Relaxed structures: TiPd3

In TiPd3, one Pd atom in 36 (site 2 of 2) was replaced by Li or In. All runs used one cell of 48 atoms, in which the atoms and the lattice relaxed.

TiPd3 (P63/mmc), relaxed in BEEF-vdW (VASP):
{"group": "P6_3/mmc", "cell": {"a": 5.583, "c": 9.124}, "sites": [["Pd", "6g", 0, 0.5, 0], ["Pd", "6h", 0.1659, 0.3319, 0.75], ["Ti", "2a", 0, 0, 0], ["Ti", "2c", "1/3", "2/3", 0.25]]}

Li substituting for Pd (site 2 of 2) in TiPd3 (P63/mmc), 1 in 36, relaxed in r2SCAN (our DFT code):
{"group": "Amm2", "cell": {"a": 8.998, "b": 16.554, "c": 9.492}, "sites": [["Li", "2b", 0.5, 0, 0.4862], ["Pd", "2a", 0, 0, 0.834], ["Pd", "4c", 0.2509, 0, 0.1695], ["Pd", "4d", 0, 0.0833, 0.0841], ["Pd", "4d", 0, 0.0834, 0.5835], ["Pd", "4d", 0, 0.1655, 0.3341], ["Pd", "4d", 0, 0.2494, 0.0843], ["Pd", "4e", 0.5, 0.0818, 0.739], ["Pd", "4e", 0.5, 0.0836, 0.2506], ["Pd", "4e", 0.5, 0.166, 0.998], ["Pd", "4e", 0.5, 0.2499, 0.7485], ["Pd", "8f", 0.2495, 0.1669, 0.6672], ["Pd", "8f", 0.2498, 0.2498, 0.4169], ["Pd", "8f", 0.2514, 0.083, 0.9166], ["Pd", "8f", 0.2551, 0.0824, 0.422], ["Ti", "2a", 0, 0, 0.3334], ["Ti", "2b", 0.5, 0, 0.9975], ["Ti", "4c", 0.2432, 0, 0.6705], ["Ti", "4d", 0, 0.1674, 0.8335], ["Ti", "4e", 0.5, 0.1717, 0.4975], ["Ti", "8f", 0.2495, 0.1663, 0.1679]]}

Li substituting for Pd (site 2 of 2) in TiPd3 (P63/mmc), 1 in 36, relaxed in PBEsol (our DFT code):
{"group": "Amm2", "cell": {"a": 8.935, "b": 16.44, "c": 9.434}, "sites": [["Li", "2b", 0.5, 0, 0.4873], ["Pd", "2a", 0, 0, 0.834], ["Pd", "4c", 0.2509, 0, 0.1692], ["Pd", "4d", 0, 0.0832, 0.084], ["Pd", "4d", 0, 0.0835, 0.5834], ["Pd", "4d", 0, 0.1658, 0.3342], ["Pd", "4d", 0, 0.2497, 0.0842], ["Pd", "4e", 0.5, 0.0821, 0.7405], ["Pd", "4e", 0.5, 0.0834, 0.2509], ["Pd", "4e", 0.5, 0.1661, 0.998], ["Pd", "4e", 0.5, 0.2498, 0.7489], ["Pd", "8f", 0.2498, 0.2499, 0.4168], ["Pd", "8f", 0.2498, 0.1668, 0.6669], ["Pd", "8f", 0.2511, 0.0831, 0.9166], ["Pd", "8f", 0.2544, 0.0825, 0.4212], ["Ti", "2a", 0, 0, 0.3337], ["Ti", "2b", 0.5, 0, 0.998], ["Ti", "4c", 0.2437, 0, 0.6703], ["Ti", "4d", 0, 0.1673, 0.8337], ["Ti", "4e", 0.5, 0.1712, 0.4978], ["Ti", "8f", 0.2497, 0.1664, 0.1678]]}

Li substituting for Pd (site 2 of 2) in TiPd3 (P63/mmc), 1 in 36, relaxed in BEEF-vdW (VASP):
{"group": "Amm2", "cell": {"a": 9.131, "b": 16.796, "c": 9.62}, "sites": [["Li", "2b", 0.5, 0, 0.485], ["Pd", "2a", 0, 0, 0.8338], ["Pd", "4c", 0.2506, 0, 0.1696], ["Pd", "4d", 0, 0.0832, 0.5839], ["Pd", "4d", 0, 0.0836, 0.0844], ["Pd", "4d", 0, 0.1654, 0.3339], ["Pd", "4d", 0, 0.249, 0.0847], ["Pd", "4e", 0.5, 0.0814, 0.7366], ["Pd", "4e", 0.5, 0.0838, 0.2501], ["Pd", "4e", 0.5, 0.1658, 0.9978], ["Pd", "4e", 0.5, 0.2499, 0.2479], ["Pd", "8f", 0.249, 0.1672, 0.6677], ["Pd", "8f", 0.2499, 0.2498, 0.4171], ["Pd", "8f", 0.2515, 0.083, 0.9165], ["Pd", "8f", 0.256, 0.0823, 0.4227], ["Ti", "2a", 0, 0, 0.3338], ["Ti", "2b", 0.5, 0, 0.9977], ["Ti", "4c", 0.2428, 0, 0.6706], ["Ti", "4d", 0, 0.1673, 0.8338], ["Ti", "4e", 0.5, 0.1721, 0.4976], ["Ti", "8f", 0.2495, 0.1663, 0.1679]]}

Li substituting for Pd (site 2 of 2) in TiPd3 (P63/mmc), 1 in 36, relaxed in HSE06 (our DFT code):
{"group": "Amm2", "cell": {"a": 8.987, "b": 16.53, "c": 9.468}, "sites": [["Li", "2b", 0.5, 0, 0.4847], ["Pd", "2a", 0, 0, 0.8342], ["Pd", "4c", 0.2504, 0, 0.1699], ["Pd", "4d", 0, 0.0833, 0.5838], ["Pd", "4d", 0, 0.0835, 0.0841], ["Pd", "4d", 0, 0.1652, 0.3341], ["Pd", "4d", 0, 0.2492, 0.0845], ["Pd", "4e", 0.5, 0.0818, 0.7371], ["Pd", "4e", 0.5, 0.0838, 0.2502], ["Pd", "4e", 0.5, 0.1659, 0.9977], ["Pd", "4e", 0.5, 0.25, 0.248], ["Pd", "8f", 0.249, 0.1671, 0.6678], ["Pd", "8f", 0.2498, 0.2497, 0.4172], ["Pd", "8f", 0.2519, 0.0828, 0.9163], ["Pd", "8f", 0.256, 0.0823, 0.4233], ["Ti", "2a", 0, 0, 0.3322], ["Ti", "2b", 0.5, 0, 0.9979], ["Ti", "4c", 0.2419, 0, 0.6711], ["Ti", "4d", 0, 0.1677, 0.8331], ["Ti", "4e", 0.5, 0.173, 0.4966], ["Ti", "8f", 0.2493, 0.1662, 0.1681]]}

In substituting for Pd (site 2 of 2) in TiPd3 (P63/mmc), 1 in 36, relaxed in r2SCAN (our DFT code):
{"group": "Amm2", "cell": {"a": 9.059, "b": 16.607, "c": 9.507}, "sites": [["In", "2b", 0.5, 0, 0.4912], ["Pd", "2a", 0, 0, 0.8367], ["Pd", "4c", 0.2504, 0, 0.1676], ["Pd", "4d", 0, 0.0834, 0.5849], ["Pd", "4d", 0, 0.0836, 0.0855], ["Pd", "4d", 0, 0.1666, 0.3344], ["Pd", "4d", 0, 0.2494, 0.0842], ["Pd", "4e", 0.5, 0.0824, 0.7425], ["Pd", "4e", 0.5, 0.0849, 0.2465], ["Pd", "4e", 0.5, 0.1654, 0.997], ["Pd", "4e", 0.5, 0.2499, 0.7478], ["Pd", "8f", 0.2487, 0.1667, 0.6668], ["Pd", "8f", 0.249, 0.0836, 0.4185], ["Pd", "8f", 0.2496, 0.25, 0.9165], ["Pd", "8f", 0.2501, 0.0833, 0.917], ["Ti", "2a", 0, 0, 0.3328], ["Ti", "2b", 0.5, 0, 0.9971], ["Ti", "4c", 0.2361, 0, 0.6764], ["Ti", "4d", 0, 0.1671, 0.8337], ["Ti", "4e", 0.5, 0.1778, 0.4992], ["Ti", "8f", 0.2479, 0.167, 0.167]]}

In substituting for Pd (site 2 of 2) in TiPd3 (P63/mmc), 1 in 36, relaxed in PBEsol (our DFT code):
{"group": "Amm2", "cell": {"a": 8.996, "b": 16.492, "c": 9.448}, "sites": [["In", "2b", 0.5, 0, 0.4921], ["Pd", "2a", 0, 0, 0.8364], ["Pd", "4c", 0.2504, 0, 0.1675], ["Pd", "4d", 0, 0.0835, 0.0852], ["Pd", "4d", 0, 0.0835, 0.5846], ["Pd", "4d", 0, 0.1667, 0.3344], ["Pd", "4d", 0, 0.2496, 0.084], ["Pd", "4e", 0.5, 0.0826, 0.7436], ["Pd", "4e", 0.5, 0.0848, 0.2467], ["Pd", "4e", 0.5, 0.1655, 0.997], ["Pd", "4e", 0.5, 0.2498, 0.7482], ["Pd", "8f", 0.2488, 0.0837, 0.4182], ["Pd", "8f", 0.2489, 0.1667, 0.6667], ["Pd", "8f", 0.2495, 0.2499, 0.9164], ["Pd", "8f", 0.25, 0.0833, 0.917], ["Ti", "2a", 0, 0, 0.3329], ["Ti", "2b", 0.5, 0, 0.9975], ["Ti", "4c", 0.2367, 0, 0.676], ["Ti", "4d", 0, 0.1671, 0.8337], ["Ti", "4e", 0.5, 0.1771, 0.4993], ["Ti", "8f", 0.2481, 0.167, 0.1669]]}

In substituting for Pd (site 2 of 2) in TiPd3 (P63/mmc), 1 in 36, relaxed in BEEF-vdW (VASP):
{"group": "Amm2", "cell": {"a": 9.188, "b": 16.846, "c": 9.641}, "sites": [["In", "2b", 0.5, 0, 0.4914], ["Pd", "2a", 0, 0, 0.8362], ["Pd", "4c", 0.2503, 0, 0.1676], ["Pd", "4d", 0, 0.0832, 0.5852], ["Pd", "4d", 0, 0.0838, 0.0857], ["Pd", "4d", 0, 0.1666, 0.334], ["Pd", "4d", 0, 0.2492, 0.0845], ["Pd", "4e", 0.5, 0.0822, 0.7423], ["Pd", "4e", 0.5, 0.0851, 0.2463], ["Pd", "4e", 0.5, 0.1653, 0.9974], ["Pd", "4e", 0.5, 0.2498, 0.2475], ["Pd", "8f", 0.2486, 0.1668, 0.6669], ["Pd", "8f", 0.2491, 0.0836, 0.4186], ["Pd", "8f", 0.2496, 0.25, 0.9165], ["Pd", "8f", 0.2501, 0.0833, 0.9169], ["Ti", "2a", 0, 0, 0.3329], ["Ti", "2b", 0.5, 0, 0.9973], ["Ti", "4c", 0.2361, 0, 0.6762], ["Ti", "4d", 0, 0.1671, 0.8337], ["Ti", "4e", 0.5, 0.1776, 0.4992], ["Ti", "8f", 0.2479, 0.1671, 0.1668]]}

In substituting for Pd (site 2 of 2) in TiPd3 (P63/mmc), 1 in 36, relaxed in HSE06 (our DFT code):
{"group": "Amm2", "cell": {"a": 9.05, "b": 16.583, "c": 9.483}, "sites": [["In", "2b", 0.5, 0, 0.4898], ["Pd", "2a", 0, 0, 0.8371], ["Pd", "4c", 0.2504, 0, 0.1675], ["Pd", "4d", 0, 0.0833, 0.5855], ["Pd", "4d", 0, 0.0836, 0.0861], ["Pd", "4d", 0, 0.1667, 0.3347], ["Pd", "4d", 0, 0.249, 0.0842], ["Pd", "4e", 0.5, 0.082, 0.7407], ["Pd", "4e", 0.5, 0.0851, 0.2463], ["Pd", "4e", 0.5, 0.1651, 0.9965], ["Pd", "4e", 0.5, 0.25, 0.747], ["Pd", "8f", 0.2477, 0.1668, 0.6672], ["Pd", "8f", 0.2486, 0.0834, 0.4188], ["Pd", "8f", 0.2496, 0.0833, 0.9167], ["Pd", "8f", 0.2498, 0.2498, 0.4166], ["Ti", "2a", 0, 0, 0.3326], ["Ti", "2b", 0.5, 0, 0.997], ["Ti", "4c", 0.2355, 0, 0.6773], ["Ti", "4d", 0, 0.1673, 0.8332], ["Ti", "4e", 0.5, 0.1796, 0.4994], ["Ti", "8f", 0.2476, 0.1669, 0.1673]]}
